Relaxed structures: Cs2Ba3Cu2Sb2S10

In Cs2Ba3Cu2Sb2S10, one S atom in 20 (site 1 of 5) was replaced by P, Br or Te. All runs used one cell of 38 atoms, in which the atoms and the lattice relaxed.

Cs2Ba3Cu2Sb2S10 (P-1), relaxed in HSE06:
{"group": "P-1", "cell": {"a": 7.483, "b": 8.979, "c": 9.432, "alpha": 113.76, "beta": 90.0, "gamma": 114.6}, "sites": [["Ba", "1a", 0, 0, 0], ["Ba", "2i", 0.1663, 0.3319, 0.5138], ["Cs", "2i", 0.2907, 0.5814, 0.0701], ["Cu", "2i", 0.2941, 0.9998, 0.5], ["S", "2i", 0.0792, 0.8754, 0.2643], ["S", "2i", 0.0901, 0.6672, 0.7715], ["S", "2i", 0.2039, 0.1249, 0.7358], ["S", "2i", 0.3849, 0.7691, 0.492], ["S", "2i", 0.4229, 0.3328, 0.2283], ["Sb", "2i", 0.4315, 0.863, 0.7733]]}

P substituting for S (site 1 of 5) in Cs2Ba3Cu2Sb2S10 (P-1), 1 in 20, spin-polarized, relaxed in HSE06:
38
Lattice="8.1876 -3.7509 -0.0231 -3.9538 -3.7648 -8.4399 4.2532 7.5299 -8.4659" pbc="T T T"
S 2.09 1.847 -14.975
S 6.251 0.966 -14.745
S 6.497 -1.126 -14.636
Ba 3.714 0.054 -12.784
Cu 6.318 2.198 -12.797
P 4.65 3.791 -12.714
Cu 6.345 -2.268 -12.621
Ba 8.986 -0.103 -12.571
S 0.089 -0.01 -12.591
S 6.212 1.002 -10.8
S 6.528 -1.085 -10.649
Sb 4.102 -3.777 -10.366
S 2.55 -1.916 -10.363
S 2.462 1.929 -10.377
S 10.576 1.851 -10.437
Sb 4.024 3.795 -10.328
Cs 7.89 3.785 -9.167
Cs -0.192 0.006 -8.998
Ba 4.268 0.031 -8.463
Ba 12.406 3.753 -8.493
Cs 0.525 -3.765 -7.861
Cs 8.746 0.017 -7.849
Sb 4.385 -3.761 -6.598
S 6.069 1.977 -6.564
S -2.247 -1.856 -6.469
S 5.968 -1.942 -6.491
Sb 4.451 3.783 -6.545
S 2.034 -0.962 -6.267
S 2.275 1.134 -6.183
Cu 2.112 -2.172 -4.306
Ba -0.549 -0.074 -4.327
S 8.457 0.008 -4.306
S 3.815 -3.768 -4.234
Cu 2.116 2.261 -4.166
Ba 4.835 0.161 -4.138
S 1.928 -0.985 -2.326
S 2.322 1.085 -2.197
S 6.439 -1.821 -1.97

P substituting for S (site 1 of 5) in Cs2Ba3Cu2Sb2S10 (P-1), 1 in 20, spin-polarized, relaxed in PBEsol:
38
Lattice="7.9934 -3.6821 -0.0679 -3.8048 -3.6771 -8.2576 4.1859 7.3632 -8.3304" pbc="T T T"
S 2.145 1.826 -14.713
S 6.264 0.999 -14.487
S 6.357 -1.141 -14.435
Ba 3.69 0.035 -12.552
Cu 6.251 2.144 -12.555
Cu 6.268 -2.203 -12.453
P 4.565 3.686 -12.52
Ba 8.866 -0.086 -12.402
S 0.143 0.004 -12.31
S 6.161 1.025 -10.602
S 6.368 -1.109 -10.493
S 10.355 1.84 -10.294
Sb 4.088 -3.695 -10.161
S 2.488 -1.859 -10.177
S 2.414 1.853 -10.178
Sb 4.01 3.709 -10.103
Cs 7.772 3.69 -8.963
Cs -0.128 0.003 -8.796
Ba 4.208 0.032 -8.332
Ba 4.172 7.33 -8.342
Cs 8.537 0.006 -7.819
Cs 0.557 -3.682 -7.733
Sb 4.322 -3.692 -6.554
S 5.955 1.892 -6.466
Sb 4.308 3.692 -6.482
S 5.922 -1.874 -6.427
S -2.075 -1.834 -6.348
S 2.103 -0.998 -6.152
S 2.178 1.144 -6.105
S 8.262 -0.007 -4.313
S 3.788 -3.682 -4.154
Cu 2.073 -2.14 -4.221
Ba -0.482 -0.026 -4.231
Ba 4.709 0.091 -4.09
Cu 2.094 2.201 -4.122
S 1.965 -1.023 -2.268
S 2.19 1.108 -2.162
S 6.251 -1.821 -1.952

P substituting for S (site 1 of 5) in Cs2Ba3Cu2Sb2S10 (P-1), 1 in 20, spin-polarized, relaxed in r2SCAN:
38
Lattice="8.1516 -3.7561 -0.0418 -3.9105 -3.7556 -8.4128 4.2421 7.5148 -8.4568" pbc="T T T"
S 2.091 1.837 -14.952
S 6.364 1.012 -14.686
S 6.37 -1.126 -14.637
Ba 3.713 0.04 -12.763
Cu 6.309 2.207 -12.745
P 4.641 3.767 -12.684
Cu 6.348 -2.213 -12.642
Ba 8.994 -0.067 -12.575
S 0.066 0.003 -12.551
S 6.258 1.028 -10.779
S 6.482 -1.101 -10.672
Sb 4.119 -3.772 -10.35
S 2.538 -1.925 -10.357
S 10.55 1.854 -10.428
S 2.449 1.919 -10.346
Sb 4.033 3.783 -10.285
Cs 7.898 3.765 -9.11
Cs -0.153 0 -8.978
Ba 4.259 0.035 -8.463
Ba 4.225 7.478 -8.469
Cs 8.673 0.009 -7.895
Cs 0.54 -3.763 -7.845
Sb 4.411 -3.765 -6.625
S 5.997 -1.94 -6.516
S -2.16 -1.842 -6.471
S 6.008 1.949 -6.546
Sb 4.383 3.766 -6.546
S 2.154 -1.011 -6.224
S 2.139 1.128 -6.179
Cu 2.088 -2.203 -4.283
Ba -0.499 -0.037 -4.313
S 8.462 -0.007 -4.328
S 3.828 -3.761 -4.24
Cu 2.128 2.212 -4.184
Ba 4.793 0.075 -4.141
S 2.008 -1.026 -2.318
S 2.265 1.099 -2.214
S 6.408 -1.836 -1.976

Br substituting for S (site 1 of 5) in Cs2Ba3Cu2Sb2S10 (P-1), 1 in 20, spin-polarized, relaxed in HSE06:
38
Lattice="8.1612 -3.7539 -0.0225 -3.9388 -3.7592 -8.5109 4.2285 7.5156 -8.5324" pbc="T T T"
Ba 8.396 0.028 -17.05
S 1.99 1.797 -15.151
S 6.399 -1.11 -14.765
S 6.233 0.997 -14.816
Br 4.378 3.731 -13.234
Ba 3.712 0.061 -12.918
Cu 6.577 2.075 -12.841
Cu 6.353 -2.234 -12.731
Ba 0.9 3.593 -12.669
S 0.088 -0.003 -12.615
S 6.138 1.062 -10.858
S 6.521 -1.019 -10.776
Sb 4.103 -3.769 -10.474
S 2.55 -1.905 -10.476
S 10.56 1.802 -10.472
S 2.469 1.927 -10.401
Sb 3.959 3.775 -10.013
Cs 7.849 3.746 -9.225
Cs -0.23 0.009 -9.065
Ba 4.233 -0.027 -8.51
Cs 0.495 -3.78 -8.135
Cs 8.672 0.006 -7.9
Sb 4.354 -3.741 -6.617
S 5.96 -1.93 -6.553
S -2.244 -1.825 -6.569
S 5.976 1.974 -6.631
Sb 4.32 3.752 -6.557
S 2.007 -1.001 -6.258
S 2.215 1.105 -6.243
Ba -0.559 -0.077 -4.363
Cu 2.368 -2.07 -4.281
S 8.437 0.026 -4.341
S 3.915 -3.764 -4.231
Ba 4.855 0.191 -4.197
Cu 2.107 2.244 -4.227
S 1.893 -1.059 -2.311
S 2.254 1.031 -2.268
S 6.424 -1.817 -2.012

Br substituting for S (site 1 of 5) in Cs2Ba3Cu2Sb2S10 (P-1), 1 in 20, spin-polarized, relaxed in PBEsol:
38
Lattice="7.9757 -3.6749 -0.0624 -3.8056 -3.677 -8.3132 4.1711 7.3498 -8.3732" pbc="T T T"
S 2.064 1.787 -14.848
S 6.286 -1.142 -14.521
S 6.209 1.006 -14.532
Br 4.34 3.643 -12.957
Ba 3.684 0.003 -12.652
Cu 6.472 2.002 -12.572
Cu 6.277 -2.201 -12.529
Ba 0.92 3.527 -12.406
S 0.138 0.003 -12.335
S 6.284 -1.077 -10.58
S 6.172 1.076 -10.601
S 2.457 -1.841 -10.255
S 10.403 1.78 -10.311
Sb 4.056 -3.685 -10.234
S 2.471 1.861 -10.208
Sb 4.033 3.683 -9.85
Cs 7.782 3.664 -8.99
Cs -0.176 0.008 -8.857
Ba 4.132 -7.324 -8.361
Ba 4.174 -0.031 -8.351
Cs 0.501 -3.682 -7.979
Cs 8.485 0 -7.868
Sb 4.273 -3.672 -6.544
S 5.895 1.897 -6.534
Sb 4.218 3.675 -6.54
S 5.898 -1.863 -6.448
S -2.099 -1.813 -6.403
S 2.048 -1.013 -6.142
S 2.142 1.136 -6.142
Ba -0.495 -0.006 -4.252
S 8.23 0.018 -4.329
Cu 2.319 -2.01 -4.184
Cu 2.102 2.212 -4.158
S 3.828 -3.686 -4.132
Ba 4.725 0.157 -4.135
S 1.974 -1.081 -2.226
S 2.07 1.078 -2.216
S 6.214 -1.804 -1.984

Br substituting for S (site 1 of 5) in Cs2Ba3Cu2Sb2S10 (P-1), 1 in 20, spin-polarized, relaxed in r2SCAN:
38
Lattice="8.1303 -3.7546 -0.0331 -3.9127 -3.7599 -8.4792 4.2208 7.5106 -8.5071" pbc="T T T"
S 1.996 1.797 -15.111
S 6.277 1.015 -14.758
S 6.31 -1.131 -14.737
Br 4.359 3.711 -13.179
Ba 3.707 0.04 -12.875
Cu 6.574 2.024 -12.79
Cu 6.349 -2.206 -12.731
S 0.054 0.001 -12.582
Ba 0.914 3.606 -12.618
S 6.413 -1.07 -10.769
S 6.256 1.075 -10.808
Sb 4.088 -3.769 -10.438
S 2.515 -1.907 -10.441
S 10.572 1.804 -10.44
S 2.489 1.921 -10.359
Sb 4.013 3.765 -9.985
Cs 7.887 3.745 -9.154
Cs -0.208 0.004 -9.038
Ba 4.177 -7.487 -8.501
Ba 4.228 -0.032 -8.488
Cs 0.484 -3.77 -8.1
Cs 8.609 0.002 -7.93
Sb 4.346 -3.746 -6.621
S 5.946 1.963 -6.617
Sb 4.283 3.751 -6.585
S 5.959 -1.931 -6.532
S -2.202 -1.822 -6.537
S 2.065 -1.027 -6.229
S 2.122 1.12 -6.222
Cu 2.382 -2.034 -4.264
Ba -0.52 -0.043 -4.342
S 8.428 0.02 -4.347
S 3.845 -3.77 -4.223
Ba 4.82 0.165 -4.182
Cu 2.121 2.218 -4.228
S 2.02 -1.081 -2.296
S 2.149 1.069 -2.271
S 6.371 -1.82 -2.011

Te substituting for S (site 1 of 5) in Cs2Ba3Cu2Sb2S10 (P-1), 1 in 20, relaxed in HSE06:
38
Lattice="8.2308 -3.7508 -0.0229 -3.9724 -3.7591 -8.4954 4.2752 7.5298 -8.5276" pbc="T T T"
Ba 8.492 0.034 -17.036
S 2.065 1.827 -15.13
S 6.273 1.005 -14.819
S 6.547 -1.09 -14.721
Ba 3.762 0.079 -12.896
Cu 6.586 2.163 -12.853
Te 4.455 3.779 -12.934
Cu 6.379 -2.24 -12.704
Ba 9.039 -0.128 -12.68
S 0.079 0.013 -12.692
S 6.195 1.03 -10.881
S 6.583 -1.043 -10.736
S 2.578 -1.896 -10.477
Sb 4.137 -3.755 -10.45
S 10.578 1.839 -10.384
S 2.411 1.907 -10.353
Sb 3.928 3.774 -10.23
Cs 7.887 3.773 -9.251
Cs -0.239 0.009 -9.054
Ba 4.278 -0.009 -8.511
Cs 0.542 -3.769 -8.106
Cs 8.759 0.008 -7.829
Sb 4.405 -3.737 -6.604
S 6.013 -1.923 -6.574
S -2.27 -1.837 -6.578
S 6.09 1.977 -6.618
Sb 4.452 3.763 -6.593
S 2 -0.981 -6.276
S 2.335 1.107 -6.22
Ba -0.602 -0.088 -4.354
Cu 2.32 -2.12 -4.304
S 8.526 0.01 -4.33
S 4.037 -3.752 -4.215
Ba 4.892 0.162 -4.203
Cu 2.131 2.243 -4.214
S 1.902 -0.996 -2.343
S 2.361 1.064 -2.248
S 6.499 -1.811 -1.996

Te substituting for S (site 1 of 5) in Cs2Ba3Cu2Sb2S10 (P-1), 1 in 20, relaxed in PBEsol:
38
Lattice="8.0429 -3.6839 -0.066 -3.83 -3.6775 -8.2924 4.2097 7.3672 -8.3652" pbc="T T T"
S 2.124 1.807 -14.808
S 6.417 -1.129 -14.497
S 6.248 1.013 -14.533
Te 4.428 3.685 -12.731
Ba 3.749 0.038 -12.622
Cu 6.501 2.074 -12.578
Cu 6.292 -2.191 -12.514
Ba 8.897 -0.12 -12.453
S 0.115 0.016 -12.376
S 6.214 1.042 -10.617
S 6.387 -1.097 -10.55
S 2.505 -1.84 -10.254
Sb 4.107 -3.682 -10.21
S 2.398 1.838 -10.154
S 10.398 1.822 -10.244
Sb 3.957 3.693 -10.003
Cs 7.809 3.685 -9.002
Cs -0.171 0.006 -8.825
Ba 4.192 -7.347 -8.356
Ba 4.223 -0.012 -8.351
Cs 0.549 -3.683 -7.971
Cs 8.555 0.001 -7.798
Sb 4.317 -3.676 -6.514
S 5.95 -1.867 -6.467
S 5.984 1.899 -6.504
Sb 4.321 3.68 -6.509
S -2.123 -1.821 -6.409
S 2.055 -1.009 -6.157
S 2.23 1.135 -6.142
S 8.316 -0.001 -4.324
Cu 2.297 -2.06 -4.2
Ba -0.514 -0.033 -4.248
Cu 2.095 2.19 -4.166
S 3.974 -3.681 -4.099
Ba 4.766 0.112 -4.135
S 1.999 -1.034 -2.246
S 2.171 1.107 -2.204
S 6.3 -1.811 -1.975

Te substituting for S (site 1 of 5) in Cs2Ba3Cu2Sb2S10 (P-1), 1 in 20, relaxed in r2SCAN:
38
Lattice="8.1936 -3.7585 -0.0372 -3.9355 -3.7579 -8.4572 4.2595 7.5207 -8.4975" pbc="T T T"
S 2.066 1.817 -15.065
S 6.324 1.024 -14.753
S 6.439 -1.119 -14.708
Te 4.483 3.764 -12.905
Ba 3.762 0.043 -12.842
Cu 6.558 2.107 -12.782
Cu 6.367 -2.201 -12.711
Ba 9.022 -0.105 -12.643
S 0.04 0.012 -12.628
S 6.304 1.046 -10.805
S 6.49 -1.091 -10.737
Sb 4.133 -3.762 -10.409
S 2.55 -1.909 -10.437
S 10.577 1.837 -10.371
S 2.422 1.902 -10.318
Sb 3.963 3.766 -10.189
Cs 7.923 3.759 -9.154
Cs -0.203 0.004 -9.017
Ba 4.237 -7.505 -8.493
Ba 4.268 -0.01 -8.484
Cs 0.529 -3.766 -8.086
Cs 8.679 0.003 -7.874
Sb 4.397 -3.746 -6.593
S 6.014 -1.928 -6.557
S 6.034 1.956 -6.583
Sb 4.393 3.755 -6.577
S -2.214 -1.829 -6.549
S 2.084 -1.021 -6.246
S 2.2 1.123 -6.218
Cu 2.311 -2.093 -4.273
Ba -0.539 -0.043 -4.341
S 8.511 0.001 -4.339
S 3.998 -3.762 -4.193
Ba 4.843 0.102 -4.182
Cu 2.125 2.198 -4.227
S 2.046 -1.038 -2.304
S 2.246 1.098 -2.256
S 6.45 -1.825 -1.999
